Crystal record: TaZr3Ga2 (Fmm2)

This crystal was built from HfZr3Ga2 (Fmm2) by replacing Hf by Ta.

We optimised the atoms and lattice with plane-wave r2SCAN in our DFT code, keeping the symmetry. For comparison we relaxed it with PBEsol (our DFT code).

Computing times, on virtual CPUs of a shared Intel Xeon server
Method | k-points | One run
r2SCAN (our DFT code) | 9×9×9 | 2.9 min on 1 CPU
PBEsol (our DFT code) | 9×9×9 | 1.9 min on 1 CPU
TASK (VASP) | 9×9×9 | not given
SCAN (GPAW) | 9×9×9 | not given
HSE06 (our DFT code) | 7×7×7 | 2.5 min on 4 CPUs
HSE12 (our DFT code) | 7×7×7 | 3.2 min on 4 CPUs
One run is the wall time to compute the 6-atom cell from scratch, at fixed geometry with those k-points, plus any analysis of its bands, orbitals and charges, which differs between methods.

The plasma energy is the unscreened one, from the bands' slopes on the Fermi surface, which was sampled on a fine grid of its own, and not on the k-mesh. It is not the plasmon's energy, which is shifted by transitions between bands. Among metals that have been measured, Drude fits to optical data mostly come within 10% of such values for simple and noble metals. They are up to about 40% lower for transition metals and their compounds, and lower still for strongly correlated ones. The mean over directions is a root mean square. Spin-orbit coupling can matter with Ta: in tests on metals with 5d elements, it lowered the plasma energy by 5% typically and 17% at most. The resistivity is only the part that phonons cause in a perfect, ordered crystal, by the Boltzmann equation with harmonic phonons and no thermal expansion. In tests, half of 74 compounds measured 1.1 to 2 times r2SCAN's value, or 1.2 to 2.1 times PBEsol's, in part from their defects. A quarter measured more, carbides often several times as much, and a few about a third less than was computed. Spin-orbit coupling is left out, and can matter with Ta: in tests with Ta, W, Re, Ir and Pt, leaving it out put the resistivity 4 to 36% low. The mean over directions is the inverse of the mean conductivity, and is near a polycrystal's value.

The crystal is orthorhombic (Fmm2). Its primitive cell in JSON:
{"lattice_angstrom": [[0.0, 4.6213, 4.709], [2.6583, 0.0, 4.709], [2.6583, 4.6213, 0.0]], "species": ["Ga", "Ga", "Zr", "Zr", "Zr", "Ta"], "fractional": [[0.4072, 0.4072, 0.0928], [0.9072, 0.9072, 0.5928], [0.3066, 0.3066, 0.6934], [0.8077, 0.5, 0.5], [0.5, 0.8077, 0.1923], [0.9994, 0.9994, 0.0006]]}

Property | Method and value
Formation energy (eV/atom) | r2SCAN gives −0.470, PBEsol gives −0.443
Volume per atom (Å³) | r2SCAN gives 19.28, PBEsol gives 18.77
Resistivity from phonons at 300 K (mean over directions), in μΩ cm | r2SCAN gives 40.1, PBEsol gives 36.9
Drude plasma energy (mean over directions), in eV | r2SCAN gives 3.56, PBEsol gives 3.73

It has no band gap in r2SCAN, and the states at the Fermi level are mainly Zr d and Ta d. It has none in HSE06 or HSE12 either.

At 0 K, r2SCAN finds no imaginary vibration in a supercell of 48 atoms.